Relaxed structures: Ti7NbN8

One point defect at a time was put into Ti7NbN8: N vacancy (site 3 of 4); N vacancy (site 4 of 4); Ti vacancy (site 2 of 4). The perfect cell has 32 atoms. Its lattice was held, and the atoms relaxed.

A neutral N vacancy (site 3 of 4) in Ti7NbN8 (C2/m), 32-atom cell, relaxed in PBEsol:
31
Lattice="0 5.97 0 0.4528 -2.985 -5.1596 -9.8167 -1.4925 -0.0073" pbc="T T T"
Nb 0.446 -1.496 -5.153
N -5.703 -2.985 -4.845
N -5.703 0.001 -4.842
Ti -2.114 -2.945 -4.549
Ti -2.111 -0.043 -4.549
N -8.174 -1.49 -4.153
N -8.171 1.491 -4.151
Ti -4.555 -1.489 -3.866
Ti -4.559 1.491 -3.879
N -0.946 -1.492 -3.523
Ti -7.068 0.003 -3.215
Ti -7.06 2.981 -3.24
N -3.427 0.006 -2.917
N -3.426 2.979 -2.916
Ti -9.542 -1.537 -2.556
Ti -9.547 1.542 -2.555
N -5.927 -1.494 -2.257
N -5.927 1.494 -2.257
Ti -2.288 -1.493 -1.954
Ti -2.353 1.491 -1.898
N -8.428 0.002 -1.645
N -8.421 2.985 -1.64
Ti -4.778 -0.009 -1.305
Ti -4.785 2.995 -1.303
N -1.2 0.011 -1.017
N -1.198 2.973 -1.014
Ti -7.308 -1.486 -0.642
Ti -7.299 1.484 -0.642
N -3.652 1.493 -0.333
N -3.653 4.476 -0.325
Nb -9.812 2.988 -0.017

A neutral N vacancy (site 4 of 4) in Ti7NbN8 (C2/m), 32-atom cell, relaxed in PBEsol:
31
Lattice="0 5.97 0 0.4528 -2.985 -5.1596 -9.8167 -1.4925 -0.0073" pbc="T T T"
Nb -9.354 -2.988 -5.166
Nb -9.36 0.006 -5.165
N -5.706 -2.987 -4.84
N -5.704 0.002 -4.84
Ti -2.109 -0.002 -4.471
Ti -2.06 2.987 -4.511
N -8.172 -1.49 -4.163
N -8.178 1.492 -4.168
Ti -4.552 -1.505 -3.881
Ti -4.558 1.507 -3.876
N -0.948 -1.497 -3.514
N -0.949 1.497 -3.515
Ti -7.062 -2.968 -3.205
Ti -7.051 -0.018 -3.205
N -3.426 0 -2.901
N -3.423 2.983 -2.896
Ti 0.213 0.001 -2.583
Ti -9.538 1.492 -2.637
N -5.923 -1.493 -2.253
N -5.926 1.494 -2.26
Ti -2.339 -1.451 -1.969
Ti -2.335 1.446 -1.97
N -8.425 0.002 -1.655
N -8.422 2.983 -1.651
Ti -4.782 0.003 -1.272
Ti -4.789 2.984 -1.287
N -1.202 -0.001 -1.01
Ti -7.305 -1.493 -0.662
Ti -7.297 1.491 -0.658
N -3.65 1.498 -0.324
N -3.649 4.471 -0.32

A neutral Ti vacancy (site 2 of 4) in Ti7NbN8 (C2/m), 32-atom cell, relaxed in PBEsol:
31
Lattice="0 5.97 0 0.4528 -2.985 -5.1596 -9.8167 -1.4925 -0.0073" pbc="T T T"
N -5.694 -2.995 -4.847
N -5.707 0.009 -4.848
Ti -2.086 0 -4.506
Ti -2.088 2.984 -4.507
N -8.174 -1.515 -4.154
N -8.178 1.516 -4.158
Ti -4.632 -1.495 -3.876
Ti -4.515 1.492 -3.831
N -0.904 1.492 -3.581
N -0.945 -1.492 -3.527
Ti -7.072 0.01 -3.213
Ti -7.097 2.974 -3.219
N -3.467 -0.051 -2.94
N -3.465 3.034 -2.938
Ti 0.164 0.04 -2.56
Ti 0.167 2.947 -2.561
N -5.904 1.495 -2.259
N -5.916 -1.495 -2.248
Ti -2.295 4.478 -1.928
N -8.423 -0.003 -1.652
N -8.423 2.989 -1.67
Ti -4.729 0.035 -1.303
Ti -4.726 2.949 -1.301
N -1.18 -0.035 -0.975
N -1.173 3.023 -0.97
Ti -7.265 -1.488 -0.66
Ti -7.29 1.489 -0.669
N -3.696 1.493 -0.264
N -3.656 4.476 -0.319
Nb -0.052 1.49 -0.061
Nb -9.728 2.99 -0.007
